Hexagonal Zr4B2SbS from first principles

This crystal was derived from Zr4C2SbS (P-6m2) by replacing C by B.

r2SCAN: meta-GGA DFT, gave the structure
HSE06: hybrid DFT, relaxed for itself
PBEsol: plane-wave DFT, relaxed for itself

Computing times, on virtual CPUs of a shared AMD EPYC server
Method | k-points | One run
r2SCAN | 12×12×3 | 59 s on 1 CPU
PBEsol | 12×12×3 | 31 s on 1 CPU
r2SCAN+SOC | 12×12×3 | 2 min on 1 CPU
HSE06 | 10×10×3 | 42 s on 6 CPUs
One run is the wall time to compute the 8-atom cell from scratch, at fixed geometry with those k-points, plus any analysis of its bands, orbitals and charges, which differs between methods.

The formation energy's elemental references include the S8 molecule. The resistivity is only the part that phonons cause in a perfect, ordered crystal, by the Boltzmann equation with harmonic phonons and no thermal expansion. In tests, half of 74 compounds measured 1.1 to 2 times r2SCAN's value, or 1.2 to 2.1 times PBEsol's, in part from their defects. A quarter measured more, carbides often several times as much, and a few about a third less than was computed. The mean over directions is the inverse of the mean conductivity, and is near a polycrystal's value. HSE06 tends to make a metal's bands too wide and its moments too large, so a GGA is often nearer to measurement.

The crystal is hexagonal (P-6m2). Its primitive cell in POSCAR format:
Zr4B2SbS
1.0
3.527 0 0
-1.7635 3.0545 0
0 0 13.2179
B S Zr Sb
2 1 4 1
Direct
0.6667 0.3333 0.2667
0.6667 0.3333 0.7333
0.3333 0.6667 0.5
0 0 0.3651
0 0 0.6349
0.3333 0.6667 0.1695
0.3333 0.6667 0.8305
0 0 0

Property | r2SCAN | HSE06 | PBEsol
Formation energy (eV/atom) | −1.090 | −1.094 | −1.026
Volume per atom (Å³) | 17.80 | 17.53 | 17.22
Resistivity from phonons at 300 K (mean over directions), in μΩ cm | 34.3 | n/a | 30.9
Bulk modulus (GPa) | n/a | n/a | 140

It has no band gap in r2SCAN, and the states at the Fermi level are mainly Zr d. It has none in HSE06 either.

At 0 K, r2SCAN finds no imaginary vibration in a supercell of 256 atoms.